Relaxed structures: ZrNb2WN4

Films of ZrNb2WN4 with (11-20) faces were cut to different thicknesses. Each has the bulk's composition, and bare surfaces. The in-plane lattice was held at the bulk's, and all atoms relaxed.

ZrNb2WN4 (P3m1), relaxed in PBEsol:
{"group": "P3m1", "cell": {"a": 2.97, "c": 11.1}, "sites": [["N", "1c", "2/3", "1/3", 0.2474], ["N", "1c", "2/3", "1/3", 0.4924], ["N", "1c", "2/3", "1/3", 0.7641], ["N", "1c", "2/3", "1/3", 0.9973], ["Nb", "1a", 0, 0, 0.1258], ["Nb", "1b", "1/3", "2/3", 0.3734], ["W", "1b", "1/3", "2/3", 0.8763], ["Zr", "1a", 0, 0, 0.6232]]}

The (11-20) surface of ZrNb2WN4 (P3m1), 4.5 Å film, relaxed in r2SCAN:
24
Lattice="11.2764 0 0 0 5.1559 0 0 0 15.9701" pbc="T T F"
N 0.031 0.822 6.499
N 2.711 0.854 6.543
N 5.682 0.892 6.513
Zr 4.187 4.575 6.47
N 8.498 0.864 6.562
Nb 7.114 2.277 6.615
Nb 9.9 4.591 6.6
W 1.341 2.264 6.798
Zr 4.243 1.813 7.985
Nb 9.875 1.881 7.985
N 5.685 3.444 7.985
N 8.452 3.414 7.985
N 2.892 3.539 7.985
N 11.135 3.571 7.985
W 1.407 4.939 7.985
Nb 7.061 4.991 7.985
W 1.341 2.264 9.172
N 2.711 0.854 9.427
N 8.498 0.864 9.408
Nb 7.114 2.277 9.355
Nb 9.9 4.591 9.37
N 0.031 0.822 9.471
N 5.682 0.892 9.457
Zr 4.187 4.575 9.5

The (11-20) surface of ZrNb2WN4 (P3m1), 4.5 Å film, relaxed in PBEsol:
24
Lattice="11.0996 0 0 0 5.1438 0 0 0 15.9701" pbc="T T F"
N 0.029 0.823 6.51
N 5.605 0.872 6.533
Zr 4.138 4.538 6.484
N 2.664 0.842 6.554
N 8.36 0.861 6.57
Nb 6.994 2.299 6.631
Nb 9.731 4.559 6.613
W 1.327 2.277 6.786
Zr 4.167 1.812 7.985
Nb 9.727 1.863 7.985
N 5.583 3.447 7.985
N 8.334 3.418 7.985
N 2.816 3.531 7.985
N 10.994 3.549 7.985
W 1.382 4.963 7.985
Nb 6.946 4.999 7.985
W 1.327 2.277 9.184
Nb 6.994 2.299 9.339
N 2.664 0.842 9.416
N 5.605 0.872 9.437
N 8.36 0.861 9.4
Nb 9.731 4.559 9.357
N 0.029 0.823 9.46
Zr 4.138 4.538 9.486

The (11-20) surface of ZrNb2WN4 (P3m1), 5.9 Å film, relaxed in r2SCAN:
32
Lattice="11.2764 0 0 0 5.1559 0 0 0 17.4551" pbc="T T F"
Zr 4.121 4.567 6.403
N 0.033 0.886 6.533
N 5.673 0.851 6.489
N 8.508 0.85 6.575
N 2.685 0.885 6.567
Nb 7.074 2.26 6.625
Nb 9.972 4.56 6.632
W 1.358 2.351 6.761
Zr 4.236 1.786 7.95
N 5.683 3.425 7.861
N 8.493 3.423 7.936
N 2.749 3.488 7.949
Nb 7.07 5.021 7.929
Nb 9.869 1.813 7.96
W 1.39 5.06 7.95
N 0.019 3.461 8.05
N 0.019 0.883 9.405
N 8.493 0.845 9.519
N 2.749 0.911 9.506
Nb 7.07 2.443 9.526
W 1.39 2.482 9.505
Zr 4.236 4.364 9.505
Nb 9.869 4.391 9.495
N 5.683 0.847 9.594
W 1.358 4.929 10.694
Nb 9.972 1.982 10.823
Nb 7.074 4.838 10.83
N 8.508 3.428 10.88
N 0.033 3.464 10.922
N 2.685 3.463 10.888
N 5.673 3.429 10.966
Zr 4.121 1.989 11.052

The (11-20) surface of ZrNb2WN4 (P3m1), 5.9 Å film, relaxed in PBEsol:
32
Lattice="11.0996 0 0 0 5.1438 0 0 0 17.4551" pbc="T T F"
Zr 4.094 4.533 6.42
N 5.596 0.849 6.5
N 0.026 0.876 6.516
N 8.36 0.849 6.583
N 2.654 0.861 6.554
Nb 6.963 2.297 6.623
Nb 9.799 4.532 6.648
W 1.34 2.332 6.779
Zr 4.169 1.781 7.946
N 5.599 3.424 7.883
N 8.342 3.417 7.946
W 1.363 5.041 7.945
Nb 6.952 5.042 7.946
Nb 9.712 1.806 7.955
N 2.724 3.482 7.952
N 0.003 3.457 8.053
N 0.003 0.885 9.403
N 8.342 0.845 9.509
N 2.724 0.91 9.503
W 1.363 2.469 9.51
Nb 6.952 2.47 9.509
Zr 4.169 4.353 9.509
Nb 9.712 4.378 9.501
N 5.599 0.852 9.572
W 1.34 4.904 10.676
Nb 9.799 1.96 10.807
Nb 6.963 4.869 10.832
N 0.026 3.448 10.939
N 2.654 3.433 10.901
N 8.36 3.421 10.872
Zr 4.094 1.961 11.036
N 5.596 3.42 10.955

The (11-20) surface of ZrNb2WN4 (P3m1), 7.4 Å film, relaxed in r2SCAN:
40
Lattice="11.2764 0 0 0 5.1559 0 0 0 18.9401" pbc="T T F"
N 5.688 0.861 6.428
Zr 4.128 4.56 6.396
N 2.662 0.854 6.549
N 0.031 0.861 6.588
N 8.519 0.861 6.556
Nb 7.099 2.28 6.579
Nb 9.93 4.535 6.637
W 1.361 2.344 6.739
Zr 4.242 1.77 7.888
N 5.708 3.434 7.852
Nb 7.057 5.071 7.932
Nb 9.876 1.795 7.976
N 8.483 3.445 7.968
N 2.709 3.454 7.979
W 1.386 5.055 7.98
N 0.039 3.454 8.054
N 5.71 0.846 9.47
N 0.036 0.873 9.47
N 2.702 0.868 9.47
N 8.483 0.872 9.47
W 1.413 2.604 9.47
Nb 7.064 2.551 9.47
Zr 4.253 4.342 9.47
Nb 9.838 4.331 9.47
N 0.039 3.454 10.886
Nb 9.876 1.795 10.964
N 8.483 3.445 10.972
N 2.709 3.454 10.961
W 1.386 5.055 10.96
Nb 7.057 5.071 11.008
Zr 4.242 1.77 11.052
N 5.708 3.434 11.088
W 1.361 2.344 12.201
Nb 9.93 4.535 12.303
N 0.031 0.861 12.352
N 2.662 0.854 12.391
N 8.519 0.861 12.384
Nb 7.099 2.28 12.361
N 5.688 0.861 12.512
Zr 4.128 4.56 12.544

The (11-20) surface of ZrNb2WN4 (P3m1), 7.4 Å film, relaxed in PBEsol:
40
Lattice="11.0996 0 0 0 5.1438 0 0 0 18.9401" pbc="T T F"
N 5.611 0.855 6.449
Zr 4.1 4.53 6.415
N 2.631 0.839 6.549
N 0.025 0.851 6.574
N 8.376 0.857 6.558
Nb 6.996 2.313 6.594
Nb 9.758 4.511 6.652
W 1.334 2.332 6.754
Zr 4.178 1.765 7.894
N 5.61 3.438 7.87
Nb 6.945 5.076 7.941
Nb 9.718 1.785 7.979
N 8.338 3.433 7.979
N 2.681 3.45 7.98
W 1.363 5.045 7.984
N 0.029 3.441 8.058
N 0.03 0.867 9.47
N 2.665 0.865 9.47
N 5.614 0.857 9.47
N 8.342 0.874 9.47
W 1.398 2.596 9.47
Nb 6.944 2.557 9.47
Zr 4.184 4.328 9.47
Nb 9.675 4.32 9.47
N 0.029 3.441 10.882
Zr 4.178 1.765 11.046
Nb 9.718 1.785 10.961
N 8.338 3.433 10.961
N 2.681 3.45 10.96
W 1.363 5.045 10.956
Nb 6.945 5.076 10.999
N 5.61 3.438 11.07
W 1.334 2.332 12.187
Nb 6.996 2.313 12.346
Nb 9.758 4.511 12.288
N 2.631 0.839 12.392
N 0.025 0.851 12.366
N 8.376 0.857 12.382
N 5.611 0.855 12.492
Zr 4.1 4.53 12.525
